Relaxed structures from a DFT study of interstitial Cu in PbTiO3 (P4mm)

They can include metastable forms and reference structures, such as a clean host or a free molecule. Learned potentials proposed many of the starting structures, and made any amorphous part.

A periodic cell (CuO36Pb12Ti12, charge +1), relaxed in r2SCAN:
61
Lattice="7.6846 -3.8423 4.4826 3.8423 7.6846 -4.4826 -3.8423 7.6846 4.4826" pbc="T T T"
O 3.859 5.705 -2.706
Ti 5.808 5.748 -2.326
Cu 3.858 7.657 -2.111
O 1.889 1.917 -0.627
O 1.856 5.719 -0.583
O 5.845 5.731 -0.567
O 1.901 9.664 -0.559
Pb 0.017 3.884 0.079
Pb 3.857 3.886 0.105
Pb 7.692 3.865 0.088
Pb 0.032 7.688 0.099
Pb 7.679 7.693 0.096
Pb 3.847 11.511 0.094
Pb 0.027 11.567 0.082
Pb 3.849 7.693 0.422
O 1.981 0.017 1.727
O 5.767 0.019 1.664
O 0.016 1.948 1.705
O 7.683 1.918 1.654
O 3.857 1.952 1.681
O 1.934 3.865 1.712
O 5.781 3.866 1.71
O 9.573 3.862 1.739
O 0.017 5.77 1.718
O 7.697 5.786 1.696
O 5.785 7.696 1.737
O 0.02 9.623 1.705
O 3.857 9.615 1.741
O 1.953 11.531 1.692
O 3.856 5.769 1.754
O 1.926 7.695 1.753
Ti 5.778 1.939 2.131
Ti 9.581 1.906 2.14
Ti 1.963 1.963 2.162
Ti 1.907 5.754 2.201
Ti 5.81 5.751 2.191
Ti 9.595 5.812 2.167
Ti 1.905 9.647 2.18
Ti 5.801 9.642 2.151
O 5.829 -1.958 3.845
O 5.801 1.927 3.892
O 1.978 1.96 3.922
O 5.824 5.75 3.948
O -1.948 5.798 3.892
O 1.907 9.658 3.936
O 5.859 9.695 3.91
O 1.918 5.758 3.957
Pb 3.874 3.838 4.543
Pb -0.01 7.715 4.567
Pb 3.84 7.7 4.573
O 0.018 5.756 6.143
O 3.854 5.756 6.141
O 5.748 7.693 6.131
O 5.766 0.017 6.163
O 3.859 1.937 6.163
O 1.948 3.847 6.163
O 5.764 3.849 6.178
Ti 5.786 1.925 6.615
Ti 1.923 5.792 6.555
Ti 5.79 5.79 6.567
Pb 3.847 3.976 8.606

A periodic cell (CuO36Pb12Ti12, charge +3), relaxed in r2SCAN:
61
Lattice="7.6846 -3.8423 4.4826 3.8423 7.6846 -4.4826 -3.8423 7.6846 4.4826" pbc="T T T"
O 3.846 5.853 -2.659
Cu 3.847 7.678 -2.653
Ti 5.839 5.683 -2.266
O 1.911 1.919 -0.642
O 1.856 5.67 -0.514
O 5.84 5.667 -0.509
O 1.857 9.68 -0.502
Pb 0.005 11.577 0.025
Pb 0.019 3.815 0.063
Pb 3.858 3.838 0.118
Pb 7.684 3.828 0.056
Pb 0.009 7.673 0.097
Pb 7.687 7.67 0.087
Pb 3.836 11.523 0.079
Pb 3.819 7.64 0.295
O 5.787 0.042 1.634
O 7.697 1.959 1.717
O 5.739 3.819 1.732
O 7.698 5.699 1.736
O 0.013 5.759 1.703
O 5.771 7.649 1.704
O 1.918 7.679 1.741
O 0.012 9.604 1.677
O 3.825 9.622 1.683
O 1.885 11.553 1.708
O 1.832 0.002 1.833
O 0.004 1.82 1.832
O 3.822 1.867 1.753
O 1.871 3.815 1.784
O 9.701 3.842 1.826
O 3.827 5.732 1.751
Ti 1.9 9.615 2.143
Ti 5.74 9.581 2.072
Ti 5.77 1.92 2.18
Ti 9.523 1.851 2.215
Ti 5.763 5.727 2.184
Ti 1.9 5.762 2.198
Ti 9.525 5.831 2.229
Ti 1.997 1.99 2.263
O 5.8 -1.92 3.822
O 5.803 9.648 3.831
O 5.799 1.872 3.941
O -1.941 5.789 3.862
O 5.794 5.773 3.944
O 1.914 9.637 3.905
O 1.972 1.953 4.023
O 1.9 5.796 3.962
Pb 3.865 3.859 4.488
Pb -0.025 7.724 4.513
Pb 3.826 7.713 4.521
O 5.789 -0.032 6.198
O 3.856 1.936 6.188
O 1.967 3.869 6.184
O 5.72 3.85 6.203
O -0.026 5.821 6.17
O 3.857 5.759 6.173
O 5.8 7.726 6.154
Ti 1.896 5.839 6.542
Ti 5.813 1.898 6.586
Ti 5.822 5.815 6.559
Pb 3.826 3.885 8.077

A periodic cell (CuO36Pb12Ti12, charge +2, atomic moments summing to 0.9 μB), relaxed in r2SCAN:
61
Lattice="7.6846 -3.8423 4.4826 3.8423 7.6846 -4.4826 -3.8423 7.6846 4.4826" pbc="T T T"
O 3.855 5.769 -2.646
Cu 3.859 7.683 -2.616
Ti 5.829 5.713 -2.273
O 1.901 1.918 -0.64
O 1.863 5.701 -0.521
O 5.848 5.698 -0.516
O 1.888 9.677 -0.504
Pb 0.031 3.829 0.099
Pb 3.872 3.868 0.131
Pb 7.713 3.857 0.099
Pb 0.036 7.686 0.11
Pb 7.694 7.679 0.106
Pb 3.841 11.522 0.095
Pb 0.026 11.617 0.069
Pb 3.837 7.66 0.295
O 5.777 0.04 1.654
O 3.848 1.925 1.732
O 7.696 1.937 1.702
O 5.772 3.848 1.739
O 0.023 5.769 1.721
O 7.704 5.753 1.731
O 1.932 7.692 1.743
O 5.782 7.671 1.71
O 0.025 9.623 1.7
O 3.847 9.616 1.698
O 1.931 11.546 1.707
O 1.933 0.011 1.828
O 0.018 1.913 1.828
O 1.916 3.847 1.769
O 9.625 3.854 1.831
O 3.849 5.756 1.756
Ti 5.765 9.599 2.097
Ti 5.783 1.937 2.172
Ti 9.551 1.884 2.208
Ti 1.989 1.987 2.242
Ti 1.915 5.773 2.21
Ti 5.79 5.751 2.199
Ti 9.563 5.828 2.225
Ti 1.919 9.632 2.162
O 5.822 -1.934 3.824
O 5.806 1.904 3.933
O -1.938 5.8 3.881
O 1.931 9.651 3.921
O 5.823 9.661 3.859
O 1.986 1.962 4.002
O 1.922 5.789 3.972
O 5.806 5.776 3.959
Pb 3.877 3.861 4.513
Pb 3.831 7.728 4.547
Pb -0.044 7.737 4.562
O 5.782 -0.003 6.194
O 3.867 1.943 6.184
O 1.974 3.862 6.189
O 5.741 3.858 6.204
O -0.002 5.785 6.16
O 3.859 5.751 6.174
O 5.771 7.722 6.151
Ti 1.899 5.837 6.537
Ti 5.812 1.911 6.603
Ti 5.827 5.827 6.554
Pb 3.839 3.951 8.136

A periodic cell (CuO36Pb12Ti12, charge +1), relaxed in r2SCAN:
61
Lattice="7.6846 -3.8423 4.4826 3.8423 7.6846 -4.4826 -3.8423 7.6846 4.4826" pbc="T T T"
Pb 3.84 7.658 -4.333
O 3.865 5.753 -2.717
Ti 5.77 5.784 -2.206
O 1.877 9.666 -0.622
O 1.928 1.895 -0.537
O 5.761 5.733 -0.452
O 1.889 5.756 -0.528
Pb 3.774 7.717 0.031
Pb 3.768 3.807 0.078
Pb 7.746 3.761 0.078
Pb -0.006 3.854 0.113
Pb -0.031 7.748 0.069
Pb 0.306 11.555 0.227
O 5.754 7.703 1.492
O 5.745 3.805 1.628
O 7.687 5.75 1.602
O 3.809 5.757 1.613
O 3.82 9.615 1.623
O -0.013 1.923 1.708
O 3.805 1.938 1.739
O 7.657 1.899 1.729
O 9.595 3.816 1.703
O 1.881 3.851 1.695
O -0.02 5.788 1.664
O 1.922 7.703 1.657
O 0.015 9.624 1.716
O 1.906 0.006 1.798
O 5.688 0.003 1.802
O 1.968 11.536 1.789
Ti 5.754 5.696 1.905
Ti 5.768 9.695 1.938
Ti 1.902 5.791 2.092
Ti 9.585 5.776 2.09
Ti 9.59 1.888 2.198
Ti 1.889 1.954 2.204
Ti 5.728 1.951 2.185
Ti 1.932 9.575 2.171
Cu 5.751 7.684 3.493
O 5.765 5.741 3.727
O 5.777 9.633 3.75
O 5.752 2.012 3.94
O -1.936 5.779 3.856
O 1.906 5.835 3.865
O 1.93 9.51 3.934
O 5.772 -1.985 3.976
O 1.886 2.017 3.965
Pb 3.886 0.026 4.531
Pb 3.887 3.949 4.529
Pb 0.002 3.907 4.558
Pb -0.106 7.684 4.635
Pb 3.512 7.674 4.703
O 5.734 0.026 6.143
O 3.839 1.964 6.079
O 1.891 3.901 6.126
O 5.753 3.897 6.142
O -0.021 5.771 6.245
O 3.811 5.784 6.22
O 5.765 7.689 6.291
Ti 5.753 1.966 6.563
Ti 1.898 5.753 6.705
Ti 5.755 5.802 6.668

A periodic cell (CuO69Pb23Ti23, charge +1), relaxed in r2SCAN:
116
Lattice="-11.5269 3.8423 0 0 -11.5269 4.4826 -3.8423 7.6846 8.9651" pbc="T T T"
O -3.853 -1.931 1.66
O -9.586 -0.001 1.663
O -5.756 0.005 1.68
O -1.969 0.006 1.715
O -11.527 1.863 1.749
O -7.672 1.916 1.659
O -3.85 1.944 1.664
O -9.559 3.849 1.707
Ti -9.607 -1.91 2.123
Ti -5.763 -1.916 2.126
Ti -1.957 -1.948 2.142
Ti -9.571 1.897 2.142
Ti -5.763 1.928 2.128
Ti -1.952 1.956 2.142
Cu -11.528 3.819 2.338
O -9.655 -5.803 3.841
O -5.761 -5.768 3.89
O -1.917 -5.746 3.889
O -1.991 -1.971 3.899
O -9.61 -1.907 3.882
O -5.751 -1.921 3.886
O -9.542 1.875 3.899
O -5.765 1.927 3.889
O -1.965 1.973 3.899
O -9.56 5.815 3.89
Pb -7.678 -7.677 4.568
Pb -3.858 -7.662 4.575
Pb -11.523 -3.808 4.559
Pb -7.667 -3.822 4.572
Pb -3.847 -3.838 4.583
Pb -11.53 0.016 4.578
Pb -7.676 -0.001 4.576
Pb -3.84 -0.008 4.587
Pb -7.695 3.836 4.574
Pb -3.855 3.839 4.571
Pb -11.535 3.845 4.843
O -1.924 -7.676 6.139
O -7.677 -5.742 6.136
O -9.6 -3.83 6.135
O -5.772 -7.678 6.152
O -3.843 -5.765 6.166
O -11.527 -5.734 6.164
O -5.766 -3.834 6.17
O -1.922 -3.841 6.188
O -11.527 -1.916 6.151
O -7.686 -1.919 6.165
O -3.845 -1.918 6.195
O -9.608 0 6.177
O -5.759 0.001 6.171
O -11.53 1.924 6.207
O -7.684 1.921 6.181
O -3.846 1.922 6.18
O -13.448 3.84 6.212
O -9.608 3.843 6.2
O -5.769 3.84 6.169
O -11.53 5.761 6.202
O -7.685 5.765 6.176
O -13.45 7.682 6.175
Ti -5.762 -5.759 6.614
Ti -1.918 -5.765 6.615
Ti -9.574 -5.727 6.615
Ti -9.607 -1.92 6.613
Ti -5.771 -1.915 6.633
Ti -9.579 1.895 6.647
Ti -5.765 1.921 6.627
Ti -9.581 5.795 6.64
Ti -5.763 5.76 6.599
Ti -1.95 -1.947 6.665
Ti -13.48 5.79 6.652
O -5.779 -5.771 8.373
O -13.44 -1.942 8.374
O -9.613 -1.936 8.372
O -5.775 -1.919 8.393
O -13.465 1.902 8.421
O -9.586 1.903 8.401
O -5.76 1.915 8.385
O -13.472 5.783 8.405
O -9.594 5.786 8.394
O -5.716 5.81 8.36
O -13.485 9.641 8.357
Pb -3.85 -3.855 9.03
Pb -7.692 -3.844 9.049
Pb -11.528 -3.854 9.053
Pb -11.519 -0.016 9.058
Pb -7.693 0.007 9.061
Pb -3.851 0.02 9.059
Pb -7.69 3.83 9.064
Pb -11.515 3.854 9.075
Pb -3.843 3.861 9.06
Pb -11.514 7.688 9.059
Pb -7.693 7.692 9.058
O -3.842 -5.757 10.638
O -5.749 -3.847 10.636
O -11.527 -1.926 10.641
O -7.691 -1.921 10.642
O -3.847 -1.94 10.63
O -13.463 -0.005 10.636
O -9.61 -0.002 10.645
O -5.762 0.006 10.643
O -11.522 1.919 10.632
O -7.686 1.917 10.646
O -3.844 1.933 10.646
O -9.606 3.841 10.639
O -5.783 3.837 10.628
O -13.45 3.852 10.63
O -11.522 5.763 10.639
O -9.608 -3.84 10.655
Ti -5.779 -1.906 11.047
Ti -13.435 1.937 11.038
Ti -13.439 -1.926 11.078
Ti -9.609 -1.916 11.098
Ti -9.601 1.92 11.096
Ti -5.763 1.929 11.095
O -5.711 -1.972 12.816
O -9.606 -1.917 12.855
Pb -3.85 -3.746 13.058

A periodic cell (CuO69Pb23Ti23, charge +3), relaxed in r2SCAN:
116
Lattice="-11.5269 3.8423 0 0 -11.5269 4.4826 -3.8423 7.6846 8.9651" pbc="T T T"
O -5.783 0.017 1.639
O -3.838 -1.855 1.678
O -9.649 0.019 1.671
O -3.829 1.88 1.674
O -7.697 1.969 1.673
O -1.821 0.002 1.767
O -11.529 2.016 1.777
Cu -11.523 3.84 1.781
O -9.699 3.841 1.765
Ti -9.621 -1.923 2.103
Ti -5.791 -1.9 2.117
Ti -5.765 1.918 2.121
Ti -2.01 -1.992 2.181
Ti -9.526 1.84 2.175
Ti -2 1.996 2.18
O -9.613 -5.776 3.8
O -5.775 -5.79 3.865
O -1.887 -5.791 3.868
O -9.636 -1.956 3.864
O -1.994 -1.98 3.933
O -5.786 -1.927 3.876
O -9.545 1.859 3.926
O -5.766 1.908 3.875
O -1.986 1.969 3.93
O -9.549 5.821 3.927
Pb -7.648 -7.676 4.495
Pb -3.848 -7.661 4.535
Pb -11.523 -3.809 4.502
Pb -3.854 -3.853 4.597
Pb -7.656 -3.825 4.55
Pb -11.531 -0.003 4.587
Pb -7.676 -0.021 4.596
Pb -3.867 -0.021 4.599
Pb -7.697 3.811 4.57
Pb -3.858 3.83 4.565
Pb -11.538 3.829 4.746
O -5.742 -7.701 6.128
O -11.524 -1.929 6.14
O -5.771 3.825 6.144
O -7.695 5.773 6.145
O -13.45 7.675 6.146
O -1.874 -7.704 6.163
O -7.688 -5.824 6.161
O -3.827 -5.796 6.168
O -9.643 -3.863 6.161
O -5.778 -3.872 6.173
O -1.923 -3.855 6.188
O -7.697 -1.957 6.166
O -3.858 -1.946 6.195
O -9.606 -0.007 6.186
O -5.772 -0.017 6.188
O -11.531 1.918 6.192
O -7.682 1.914 6.178
O -3.855 1.919 6.17
O -13.459 3.834 6.192
O -9.605 3.844 6.179
O -11.533 5.759 6.18
O -11.523 -5.861 6.251
Ti -5.803 5.725 6.546
Ti -5.742 -5.789 6.621
Ti -1.903 -5.76 6.622
Ti -9.613 -1.91 6.617
Ti -5.777 -1.936 6.637
Ti -1.94 -1.939 6.637
Ti -9.59 1.911 6.622
Ti -5.768 1.91 6.621
Ti -13.474 5.772 6.61
Ti -9.6 5.79 6.6
Ti -9.519 -5.687 6.658
O -5.742 5.793 8.308
O -13.462 9.631 8.308
O -5.76 -5.786 8.378
O -13.432 -1.93 8.381
O -9.618 -1.927 8.373
O -5.769 -1.936 8.397
O -13.459 1.906 8.398
O -9.578 1.933 8.384
O -5.747 1.956 8.382
O -13.484 5.807 8.371
O -9.584 5.812 8.366
Pb -3.836 -3.841 8.939
Pb -11.512 -3.851 9.041
Pb -7.688 -3.826 9.038
Pb -11.499 0.009 9.025
Pb -7.704 0.033 9.022
Pb -3.842 0.025 9.007
Pb -7.701 3.842 9.026
Pb -3.846 3.836 8.978
Pb -11.5 3.875 9.024
Pb -11.517 7.678 9.01
Pb -7.721 7.688 8.982
O -3.84 -5.732 10.649
O -9.606 -3.831 10.645
O -5.722 -3.839 10.643
O -11.511 -1.911 10.614
O -7.697 -1.915 10.613
O -3.838 -1.947 10.634
O -13.477 0.004 10.639
O -9.594 0.016 10.627
O -5.762 0.026 10.602
O -11.501 1.939 10.596
O -3.843 1.931 10.604
O -7.668 1.956 10.628
O -13.448 3.866 10.589
O -9.595 3.874 10.623
O -5.724 3.869 10.643
O -11.541 5.794 10.621
Ti -13.405 -1.956 11.028
Ti -5.802 -1.866 11.005
Ti -13.395 1.97 11.001
Ti -9.603 -1.907 11.072
Ti -9.585 1.938 11.065
Ti -5.748 1.926 11.072
Pb -3.847 -3.809 12.483
O -9.603 -1.908 12.839
O -5.733 -1.935 12.77

A periodic cell (CuO69Pb23Ti23, charge +2, atomic moments summing to 0.9 μB), relaxed in r2SCAN:
116
Lattice="-11.5269 3.8423 0 0 -11.5269 4.4826 -3.8423 7.6846 8.9651" pbc="T T T"
O -3.845 -1.901 1.675
O -9.612 0.01 1.674
O -5.765 0.008 1.66
O -7.685 1.933 1.675
O -3.839 1.917 1.671
O -1.913 0.002 1.778
O -11.528 1.926 1.793
Cu -11.524 3.839 1.825
O -9.609 3.844 1.778
Ti -9.612 -1.914 2.116
Ti -5.777 -1.911 2.125
Ti -5.764 1.92 2.128
Ti -1.988 -1.972 2.181
Ti -9.547 1.865 2.178
Ti -1.979 1.979 2.176
O -9.634 -5.79 3.81
O -5.769 -5.778 3.88
O -1.904 -5.773 3.881
O -1.988 -1.973 3.935
O -9.619 -1.936 3.875
O -5.773 -1.927 3.884
O -9.548 1.868 3.932
O -5.763 1.913 3.885
O -1.98 1.968 3.929
O -9.554 5.823 3.925
Pb -11.526 -3.832 4.549
Pb -7.688 -7.678 4.553
Pb -3.858 -7.662 4.56
Pb -7.657 -3.822 4.569
Pb -3.853 -3.846 4.597
Pb -11.533 -0.003 4.586
Pb -7.673 -0.014 4.592
Pb -3.858 -0.015 4.597
Pb -7.7 3.816 4.571
Pb -3.855 3.827 4.571
Pb -11.538 3.833 4.738
O -5.761 -7.69 6.148
O -1.908 -7.69 6.157
O -7.682 -5.777 6.157
O -3.837 -5.78 6.172
O -5.77 -3.853 6.181
O -1.923 -3.85 6.191
O -9.612 -3.846 6.152
O -11.526 -1.93 6.151
O -7.687 -1.937 6.171
O -3.852 -1.934 6.2
O -9.607 -0.005 6.18
O -5.765 -0.01 6.188
O -11.531 1.919 6.189
O -7.681 1.915 6.18
O -3.851 1.92 6.176
O -13.454 3.837 6.194
O -9.607 3.844 6.177
O -5.77 3.829 6.15
O -11.532 5.76 6.179
O -7.694 5.771 6.152
O -13.45 7.677 6.156
O -11.525 -5.773 6.257
Ti -5.753 -5.777 6.625
Ti -1.91 -5.763 6.622
Ti -9.608 -1.913 6.614
Ti -5.771 -1.925 6.645
Ti -1.937 -1.936 6.643
Ti -9.591 1.91 6.62
Ti -5.765 1.914 6.628
Ti -5.797 5.731 6.557
Ti -13.471 5.774 6.624
Ti -9.6 5.788 6.611
Ti -9.544 -5.702 6.653
O -5.735 5.796 8.32
O -13.472 9.635 8.323
O -5.767 -5.777 8.384
O -13.439 -1.932 8.382
O -9.615 -1.927 8.372
O -5.768 -1.927 8.407
O -13.456 1.908 8.404
O -9.587 1.92 8.38
O -5.753 1.94 8.386
O -13.473 5.791 8.382
O -9.593 5.792 8.373
Pb -11.516 -3.854 9.046
Pb -7.697 -3.832 9.044
Pb -3.838 -3.844 8.959
Pb -11.502 0.001 9.036
Pb -7.708 0.033 9.032
Pb -3.841 0.044 9.024
Pb -7.696 3.841 9.046
Pb -11.497 3.873 9.034
Pb -3.843 3.878 9.036
Pb -11.511 7.682 9.038
Pb -7.686 7.688 9.036
O -3.841 -5.737 10.648
O -9.607 -3.832 10.649
O -5.726 -3.841 10.644
O -3.839 -1.952 10.636
O -11.517 -1.914 10.624
O -7.698 -1.914 10.623
O -13.478 0 10.64
O -9.602 0.008 10.633
O -5.759 0.022 10.613
O -11.508 1.93 10.609
O -7.678 1.936 10.636
O -3.842 1.935 10.627
O -13.448 3.862 10.603
O -9.602 3.855 10.63
O -5.76 3.855 10.642
O -11.53 5.777 10.628
Ti -13.414 -1.951 11.043
Ti -5.803 -1.869 11.007
Ti -13.4 1.967 11.007
Ti -9.608 -1.911 11.09
Ti -9.591 1.929 11.085
Ti -5.754 1.932 11.087
Pb -3.852 -3.777 12.56
O -5.721 -1.95 12.775
O -9.606 -1.912 12.851

A periodic cell (CuO36Pb12Ti12, charge +1), relaxed in r2SCAN:
61
Lattice="7.6846 -3.8423 4.4826 3.8423 7.6846 -4.4826 -3.8423 7.6846 4.4826" pbc="T T T"
O 3.822 5.736 -2.8
Ti 5.697 5.748 -2.337
O 1.935 5.741 -0.586
O 5.704 5.734 -0.577
O 1.871 1.924 -0.531
O 1.848 9.575 -0.537
Pb -0.009 0.487 0.134
Pb 3.827 3.834 0.132
Pb 7.683 3.818 0.093
Pb 0.013 3.93 0.126
Pb 0.002 7.587 0.124
Pb 3.818 7.625 0.096
Pb 7.675 7.645 0.073
Pb 3.791 11.531 0.118
Pb -0.008 11.062 0.16
O 5.754 -0.009 1.699
O 7.704 1.9 1.685
O 5.769 3.823 1.692
O 9.606 3.864 1.713
O 0.002 5.744 1.715
O 3.838 5.732 1.723
O 7.671 5.761 1.697
O 1.936 7.649 1.731
O 5.75 7.652 1.661
O 3.818 9.576 1.664
O 1.895 11.473 1.725
O 1.878 0.03 1.755
O 3.841 1.909 1.762
O -0.019 2 1.8
O 1.93 3.844 1.751
O -0.012 9.5 1.798
Ti 5.725 9.582 2.024
Ti 9.634 1.909 2.132
Ti 5.751 5.736 2.135
Ti 1.944 1.935 2.242
Ti 5.785 1.909 2.152
Ti 1.928 5.755 2.215
Ti 9.556 5.762 2.178
Ti 1.946 9.56 2.205
O 5.69 9.591 3.822
O 5.765 -1.928 3.887
O 5.835 1.907 3.919
O 5.798 5.727 3.908
O -1.936 5.758 3.883
Cu 7.623 9.619 3.926
O 1.914 1.923 3.998
O 1.911 5.771 3.972
O 1.978 9.566 3.963
Pb 3.837 3.844 4.571
Pb -0.037 7.685 4.633
Pb 3.844 7.684 4.601
O 3.833 1.906 6.042
O 1.891 3.837 6.148
O 5.725 -0.002 6.175
O 5.731 3.827 6.175
O 3.823 5.724 6.212
O -0.045 5.759 6.177
O 5.762 7.635 6.199
Ti 5.755 1.912 6.579
Ti 1.882 5.753 6.59
Ti 5.717 5.744 6.661

A periodic cell (CuO36Pb12Ti12, charge +3), relaxed in HSE06:
61
Lattice="7.6846 -3.8423 4.4826 3.8423 7.6846 -4.4826 -3.8423 7.6846 4.4826" pbc="T T T"
O 3.845 5.875 -2.655
Cu 3.845 7.682 -2.657
Ti 5.838 5.683 -2.263
O 1.907 1.912 -0.674
O 1.843 5.656 -0.542
O 5.853 5.653 -0.541
O 1.848 9.694 -0.528
Pb 0.023 3.821 0.093
Pb 7.67 3.834 0.096
Pb 0.018 7.678 0.133
Pb 7.677 7.677 0.127
Pb 3.841 11.514 0.114
Pb 0.009 11.567 0.053
Pb 3.86 3.848 0.153
Pb 3.817 7.64 0.309
O 5.78 0.039 1.632
O 7.702 1.957 1.716
O 5.738 3.818 1.732
O 7.702 5.701 1.734
O 0.011 5.758 1.701
O 5.762 7.65 1.702
O 1.922 7.681 1.741
O 0.01 9.606 1.677
O 3.826 9.614 1.686
O 1.887 11.556 1.704
O 1.81 0.002 1.836
O 0.003 1.802 1.838
O 3.82 1.872 1.757
O 1.874 3.814 1.789
O 9.721 3.842 1.834
O 3.827 5.736 1.757
Ti 1.895 9.62 2.149
Ti 5.745 9.583 2.076
Ti 9.524 1.848 2.223
Ti 5.772 1.918 2.181
Ti 5.772 5.726 2.186
Ti 1.894 5.762 2.203
Ti 9.525 5.831 2.237
Ti 1.996 1.99 2.269
O 5.801 -1.922 3.789
O -1.941 5.794 3.828
O 5.808 9.652 3.798
O 5.797 1.868 3.904
O 1.892 5.798 3.929
O 5.797 5.772 3.908
O 1.913 9.639 3.874
O 1.985 1.962 3.993
Pb 3.865 3.862 4.537
Pb -0.021 7.727 4.546
Pb 3.819 7.704 4.572
O 5.795 -0.036 6.194
O 3.857 1.931 6.183
O 5.728 3.846 6.195
O 1.962 3.868 6.182
O -0.027 5.822 6.169
O 3.857 5.761 6.166
O 5.807 7.725 6.154
Ti 1.897 5.837 6.548
Ti 5.812 1.894 6.59
Ti 5.82 5.812 6.566
Pb 3.821 3.886 8.014

A periodic cell (CuO36Pb12Ti12, charge +2, net moment 1 μB), relaxed in HSE06:
61
Lattice="7.6846 -3.8423 4.4826 3.8423 7.6846 -4.4826 -3.8423 7.6846 4.4826" pbc="T T T"
O 3.856 5.78 -2.645
Cu 3.859 7.686 -2.595
Ti 5.831 5.714 -2.269
O 1.89 1.91 -0.672
O 1.857 5.693 -0.55
O 5.858 5.689 -0.55
O 1.876 9.685 -0.532
Pb 0.032 3.828 0.148
Pb 7.713 3.855 0.146
Pb 0.039 7.688 0.145
Pb 7.687 7.685 0.137
Pb 3.845 11.521 0.124
Pb 0.022 11.617 0.112
Pb 3.874 3.872 0.169
Pb 3.837 7.663 0.314
O 5.778 0.037 1.654
O 3.848 1.926 1.731
O 7.697 1.932 1.704
O 5.774 3.847 1.737
O 0.022 5.77 1.721
O 3.851 5.765 1.75
O 7.705 5.758 1.73
O 1.936 7.693 1.738
O 5.777 7.674 1.707
O 0.022 9.622 1.7
O 3.847 9.616 1.695
O 1.934 11.549 1.704
O 1.924 0.013 1.829
O 0.017 1.907 1.834
O 1.921 3.848 1.767
O 9.633 3.851 1.837
Ti 5.764 9.601 2.1
Ti 5.781 1.936 2.18
Ti 9.554 1.879 2.216
Ti 1.991 1.989 2.25
Ti 1.916 5.772 2.212
Ti 5.793 5.751 2.201
Ti 9.562 5.826 2.234
Ti 1.916 9.635 2.167
O 5.829 -1.939 3.793
O -1.946 5.807 3.845
O 5.831 9.671 3.823
O 5.805 1.9 3.902
O 1.919 5.79 3.936
O 5.809 5.776 3.923
O 1.931 9.65 3.888
O 1.993 1.97 3.972
Pb 3.877 3.862 4.526
Pb -0.046 7.736 4.605
Pb 3.831 7.728 4.582
O 5.779 -0.007 6.193
O 3.865 1.95 6.179
O 1.98 3.863 6.18
O 5.736 3.854 6.194
O 3.859 5.746 6.167
O 0 5.785 6.16
O 5.772 7.716 6.153
Ti 1.898 5.836 6.545
Ti 5.812 1.907 6.604
Ti 5.828 5.823 6.562
Pb 3.836 3.948 8.091

A periodic cell (CuO36Pb12Ti12, charge +1), relaxed in HSE06:
61
Lattice="7.6846 -3.8423 4.4826 3.8423 7.6846 -4.4826 -3.8423 7.6846 4.4826" pbc="T T T"
O 3.858 5.707 -2.717
Ti 5.807 5.747 -2.324
Cu 3.859 7.661 -2.072
O 1.88 1.911 -0.656
O 1.856 5.717 -0.616
O 5.85 5.726 -0.606
O 1.898 9.669 -0.598
Pb 0.016 3.884 0.119
Pb 3.861 3.891 0.141
Pb 7.692 3.863 0.125
Pb 0.038 7.69 0.136
Pb 7.679 7.7 0.128
Pb 3.852 11.511 0.129
Pb 0.025 11.567 0.12
Pb 3.849 7.693 0.427
O 1.98 0.016 1.719
O 5.767 0.013 1.663
O 7.684 1.915 1.655
O 0.017 1.95 1.698
O 3.859 1.952 1.676
O 1.936 3.866 1.706
O 5.784 3.864 1.709
O 9.573 3.86 1.732
O 0.015 5.771 1.717
O 3.857 5.778 1.748
O 7.696 5.789 1.692
O 1.933 7.695 1.747
O 5.78 7.695 1.732
O 0.015 9.624 1.706
O 3.858 9.608 1.737
O 1.953 11.529 1.685
Ti 5.777 1.936 2.136
Ti 9.585 1.908 2.148
Ti 1.967 1.962 2.166
Ti 5.812 5.749 2.193
Ti 1.907 5.751 2.204
Ti 9.595 5.809 2.167
Ti 1.902 9.649 2.184
Ti 5.803 9.642 2.154
O 5.831 -1.958 3.817
O 5.8 1.925 3.859
O 1.983 1.966 3.885
O 5.827 5.748 3.912
O -1.951 5.802 3.862
O 1.914 5.75 3.922
O 1.906 9.663 3.901
O 5.861 9.694 3.875
Pb 3.87 3.84 4.577
Pb -0.006 7.715 4.606
Pb 3.84 7.701 4.608
O 0.018 5.757 6.141
O 3.849 5.756 6.139
O 5.748 7.691 6.133
O 5.767 0.019 6.163
O 3.858 1.938 6.162
O 1.949 3.845 6.163
O 5.763 3.85 6.171
Ti 5.783 1.929 6.622
Ti 1.92 5.788 6.566
Ti 5.786 5.788 6.576
Pb 3.844 3.98 8.638

A periodic cell (CuO36Pb12Ti12, charge +3), relaxed in DD-RSH-CAM:
61
Lattice="7.6846 -3.8423 4.4826 3.8423 7.6846 -4.4826 -3.8423 7.6846 4.4826" pbc="T T T"
O 3.846 5.889 -2.638
Cu 3.846 7.682 -2.637
Ti 5.838 5.686 -2.26
O 1.902 1.91 -0.699
O 1.834 5.647 -0.553
O 5.861 5.642 -0.55
O 1.84 9.704 -0.537
Pb 0.029 3.829 0.112
Pb 7.662 3.834 0.111
Pb 0.015 7.677 0.149
Pb 7.683 7.675 0.137
Pb 3.836 11.519 0.127
Pb 0.009 11.563 0.068
Pb 3.856 3.843 0.182
Pb 3.815 7.638 0.343
O 5.785 0.04 1.628
O 7.701 1.952 1.72
O 5.743 3.819 1.73
O 7.704 5.704 1.737
O 0.013 5.76 1.701
O 5.766 7.648 1.696
O 1.92 7.679 1.74
O 0.012 9.606 1.675
O 3.824 9.614 1.679
O 1.887 11.558 1.708
O 3.818 1.871 1.76
O 1.872 3.813 1.794
O 3.827 5.739 1.755
O 1.797 0.003 1.854
O 0.005 1.789 1.857
O 9.735 3.841 1.851
Ti 1.894 9.622 2.145
Ti 5.744 9.58 2.064
Ti 9.526 1.848 2.223
Ti 5.77 1.917 2.18
Ti 5.773 5.726 2.186
Ti 1.892 5.758 2.205
Ti 9.528 5.829 2.241
Ti 1.997 1.99 2.278
O 5.805 -1.924 3.761
O -1.945 5.793 3.807
O 5.814 9.656 3.771
O 5.8 1.864 3.891
O 1.888 5.8 3.92
O 5.802 5.771 3.895
O 1.91 9.64 3.858
O 1.991 1.966 3.991
Pb 3.869 3.862 4.526
Pb -0.02 7.73 4.564
Pb 3.823 7.71 4.576
O 5.793 -0.038 6.196
O 3.859 1.938 6.179
O 5.721 3.845 6.192
O 1.971 3.866 6.178
O -0.03 5.821 6.168
O 3.856 5.756 6.161
O 5.803 7.726 6.156
Ti 1.891 5.838 6.535
Ti 5.813 1.891 6.582
Ti 5.822 5.814 6.554
Pb 3.817 3.89 7.991
